Mn3B3C (P63/mmc)

The starting structure is that of Al3BC3 (P63/mmc), with Al replaced by Mn, and the C on one of its sites replaced by B.

VASP relaxed the atoms and the lattice in PBE, with PBE PAW potentials (B, C, Mn_pv), a 520 eV cutoff, Gaussian smearing of 0.1 eV and 9×9×2 k-points along the computed cell's own vectors. The spins are collinear and spin–orbit coupling is left out, so no moment has an orbital part. An atom's moment is the part within a sphere round it, so the atoms' moments needn't add up to the cell's. In a test, such moments on V to Ni lay typically 0.2 to 0.4 μB from measured ordered moments. In a test, a search of spin orders like the one below ended with antiparallel spins for three in four known antiferromagnets, and with parallel ones for seven in eight ferromagnets.

Computing times, on virtual CPUs of a shared Intel Xeon server
Method | k-points | Work | Runs | Total CPU time
PBE (VASP) | 9×9×2 | 1 cell of 14 atoms, relaxed | 5 | 93 min
A total includes any relaxation, mostly from another method's geometry, and further runs for band edges, spin states, other properties or references, whose cells and meshes can differ.

A machine-learned potential finds that the relaxed structure, once disturbed, distorts and gains about 390 meV per atom or more. The PBE formation energy is against the pure elements, each relaxed by the same method, and has no fitted corrections. In a test on known compounds, such values lay typically 0.05 eV per atom from measured enthalpies, and over 0.18 in one case of ten.

The crystal is hexagonal, P63/mmc (No. 194), with a = 3.457 Å, c = 14.336 Å. These and the sites are of the conventional cell, and the computed one has 14 atoms.

Element | Site | Position | Spin moment in PBE (μB)
B | 2a | 0, 0, 0 | −0.02
B | 4e | 0, 0, 0.1101 | −0.13
C | 2c | 1/3, 2/3, 1/4 | −0.18
Mn | 2b | 0, 0, 1/4 | 1.81
Mn | 4f | 1/3, 2/3, 0.1192 | 1.88

Property | Method and value
Net spin moment of the 14-atom cell | PBE gives 10.37 μB
Formation energy | PBE gives 0.349 eV/atom
Volume | PBE gives 10.60 Å³ per atom

In PBE the state given has parallel spins, and no gap or one of under 0.1 eV. Its spins started with sizes of 4 μB on Mn. The crystal was first relaxed from a start with parallel spins, and two other patterns of signs were then tried at that geometry. The first state is the one given. The nearest other had antiparallel spins that cancel, and lay 15 meV per atom of Mn above it. An order that wasn't tried may lie lower. The relaxation kept the symmetry of the atoms and their starting spins. Any distortions of under 0.02 Å were then averaged out.

As the formation energy is positive, the crystal is unstable against its elements in this method.